Relaxed structures: WMoS3Se

In WMoS3Se, one Se atom in 4 was replaced by I or Bi. All runs used one cell of 24 atoms, in which the atoms and the lattice relaxed.

I substituting for Se in WMoS3Se (P3m1), 1 in 4, relaxed in PBE+D3(BJ) (VASP):
{"group": "P3m1", "cell": {"a": 6.375, "c": 12.438}, "sites": [["I", "1c", "2/3", "1/3", 0.4027], ["Mo", "1a", 0, 0, 0.238], ["Mo", "3d", 0.0033, 0.5016, 0.2373], ["S", "1a", 0, 0, 0.6286], ["S", "1a", 0, 0, 0.881], ["S", "1c", "2/3", "1/3", 0.1162], ["S", "3d", 0.0015, 0.5008, 0.6293], ["S", "3d", 0.1676, 0.3351, 0.1135], ["S", "3d", 0.5002, 0.0003, 0.8806], ["Se", "3d", 0.1664, 0.3328, 0.3772], ["W", "1c", "2/3", "1/3", 0.7545], ["W", "3d", 0.1663, 0.3327, 0.755]]}

Bi substituting for Se in WMoS3Se (P3m1), 1 in 4, spin-polarized, relaxed in PBE+D3(BJ) (VASP):
{"group": "P3m1", "cell": {"a": 6.369, "c": 12.496}, "sites": [["Bi", "1c", "2/3", "1/3", 0.4103], ["Mo", "1a", 0, 0, 0.2352], ["Mo", "3d", 0.501, 0.0019, 0.2332], ["S", "1a", 0, 0, 0.6315], ["S", "1a", 0, 0, 0.8828], ["S", "1c", "2/3", "1/3", 0.1118], ["S", "3d", 0.0018, 0.5009, 0.6324], ["S", "3d", 0.1667, 0.3334, 0.1118], ["S", "3d", 0.5002, 0.0004, 0.8825], ["Se", "3d", 0.1662, 0.3324, 0.373], ["W", "1c", "2/3", "1/3", 0.757], ["W", "3d", 0.1664, 0.3328, 0.7576]]}
